Relaxed structures: LaYCu2Si2

In LaYCu2Si2, every Si atom was replaced by Ga or Ge. Each began in the structure of LaYCu2Si2, and the atoms and the lattice relaxed within its symmetry.

LaYCu2Si2 (P-3m1), relaxed in vdW-DF2 (VASP):
{"group": "P-3m1", "cell": {"a": 4.28, "c": 8.097}, "sites": [["Cu", "2d", "1/3", "2/3", 0.2724], ["La", "1a", 0, 0, 0], ["Si", "2d", "1/3", "2/3", 0.7364], ["Y", "1b", 0, 0, 0.5]]}

LaYCu2Si2 (P-3m1), relaxed in r2SCAN+D3(BJ)+SOC (our DFT code):
{"group": "P-3m1", "cell": {"a": 4.147, "c": 7.895}, "sites": [["Cu", "2d", "1/3", "2/3", 0.2715], ["La", "1a", 0, 0, 0], ["Si", "2d", "1/3", "2/3", 0.7352], ["Y", "1b", 0, 0, 0.5]]}

LaYCu2Si2 (P-3m1), relaxed in HSE06 (our DFT code):
{"group": "P-3m1", "cell": {"a": 4.216, "c": 7.812}, "sites": [["Cu", "2d", "1/3", "2/3", 0.2737], ["La", "1a", 0, 0, 0], ["Si", "2d", "1/3", "2/3", 0.736], ["Y", "1b", 0, 0, 0.5]]}

LaYCu2Ga2 (P-3m1), relaxed in PBEsol (our DFT code):
{"group": "P-3m1", "cell": {"a": 4.344, "c": 7.348}, "sites": [["Cu", "2d", "1/3", "2/3", 0.2886], ["Ga", "2d", "1/3", "2/3", 0.7208], ["La", "1a", 0, 0, 0], ["Y", "1b", 0, 0, 0.5]]}

LaYCu2Ga2 (P-3m1), relaxed in vdW-DF2 (VASP):
{"group": "P-3m1", "cell": {"a": 4.489, "c": 7.784}, "sites": [["Cu", "2d", "1/3", "2/3", 0.2847], ["Ga", "2d", "1/3", "2/3", 0.7292], ["La", "1a", 0, 0, 0], ["Y", "1b", 0, 0, 0.5]]}

LaYCu2Ga2 (P-3m1), relaxed in r2SCAN+D3(BJ)+SOC (our DFT code):
{"group": "P-3m1", "cell": {"a": 4.363, "c": 7.383}, "sites": [["Cu", "2d", "1/3", "2/3", 0.291], ["Ga", "2d", "1/3", "2/3", 0.7184], ["La", "1a", 0, 0, 0], ["Y", "1b", 0, 0, 0.5]]}

LaYCu2Ga2 (P-3m1), relaxed in HSE06 (our DFT code):
{"group": "P-3m1", "cell": {"a": 4.421, "c": 7.465}, "sites": [["Cu", "2d", "1/3", "2/3", 0.291], ["Ga", "2d", "1/3", "2/3", 0.7189], ["La", "1a", 0, 0, 0], ["Y", "1b", 0, 0, 0.5]]}

LaYCu2Ge2 (P-3m1), relaxed in PBEsol (our DFT code):
{"group": "P-3m1", "cell": {"a": 4.223, "c": 7.69}, "sites": [["Cu", "2d", "1/3", "2/3", 0.2761], ["Ge", "2d", "1/3", "2/3", 0.7356], ["La", "1a", 0, 0, 0], ["Y", "1b", 0, 0, 0.5]]}

LaYCu2Ge2 (P-3m1), relaxed in vdW-DF2 (VASP):
{"group": "P-3m1", "cell": {"a": 4.396, "c": 8.022}, "sites": [["Cu", "2d", "1/3", "2/3", 0.2792], ["Ge", "2d", "1/3", "2/3", 0.74], ["La", "1a", 0, 0, 0], ["Y", "1b", 0, 0, 0.5]]}

LaYCu2Ge2 (P-3m1), relaxed in r2SCAN+D3(BJ)+SOC (our DFT code):
{"group": "P-3m1", "cell": {"a": 4.226, "c": 7.803}, "sites": [["Cu", "2d", "1/3", "2/3", 0.2744], ["Ge", "2d", "1/3", "2/3", 0.7365], ["La", "1a", 0, 0, 0], ["Y", "1b", 0, 0, 0.5]]}

LaYCu2Ge2 (P-3m1), relaxed in HSE06 (our DFT code):
{"group": "P-3m1", "cell": {"a": 4.291, "c": 7.754}, "sites": [["Cu", "2d", "1/3", "2/3", 0.2765], ["Ge", "2d", "1/3", "2/3", 0.7372], ["La", "1a", 0, 0, 0], ["Y", "1b", 0, 0, 0.5]]}

LaYCu2Ga2 (P-3m1), held on the lattice of LaYCu2Si2, relaxed in r2SCAN (our DFT code):
{"group": "P-3m1", "cell": {"a": 4.164, "c": 7.981}, "sites": [["Cu", "2d", "1/3", "2/3", 0.2782], ["Ga", "2d", "1/3", "2/3", 0.7336], ["La", "1a", 0, 0, 0], ["Y", "1b", 0, 0, 0.5]]}

LaYCu2Ga2 (P-3m1), held on the lattice of LaYCu2Si2, relaxed in PBEsol (our DFT code):
{"group": "P-3m1", "cell": {"a": 4.143, "c": 7.777}, "sites": [["Cu", "2d", "1/3", "2/3", 0.2788], ["Ga", "2d", "1/3", "2/3", 0.7321], ["La", "1a", 0, 0, 0], ["Y", "1b", 0, 0, 0.5]]}

LaYCu2Ga2 (P-3m1), held on the lattice of LaYCu2Si2, relaxed in vdW-DF2 (VASP):
{"group": "P-3m1", "cell": {"a": 4.28, "c": 8.097}, "sites": [["Cu", "2d", "1/3", "2/3", 0.2811], ["Ga", "2d", "1/3", "2/3", 0.7364], ["La", "1a", 0, 0, 0], ["Y", "1b", 0, 0, 0.5]]}

LaYCu2Ga2 (P-3m1), held on the lattice of LaYCu2Si2, relaxed in r2SCAN+D3(BJ)+SOC (our DFT code):
{"group": "P-3m1", "cell": {"a": 4.147, "c": 7.895}, "sites": [["Cu", "2d", "1/3", "2/3", 0.2784], ["Ga", "2d", "1/3", "2/3", 0.7331], ["La", "1a", 0, 0, 0], ["Y", "1b", 0, 0, 0.5]]}

LaYCu2Ga2 (P-3m1), held on the lattice of LaYCu2Si2, relaxed in HSE06 (our DFT code):
{"group": "P-3m1", "cell": {"a": 4.216, "c": 7.812}, "sites": [["Cu", "2d", "1/3", "2/3", 0.2813], ["Ga", "2d", "1/3", "2/3", 0.7319], ["La", "1a", 0, 0, 0], ["Y", "1b", 0, 0, 0.5]]}
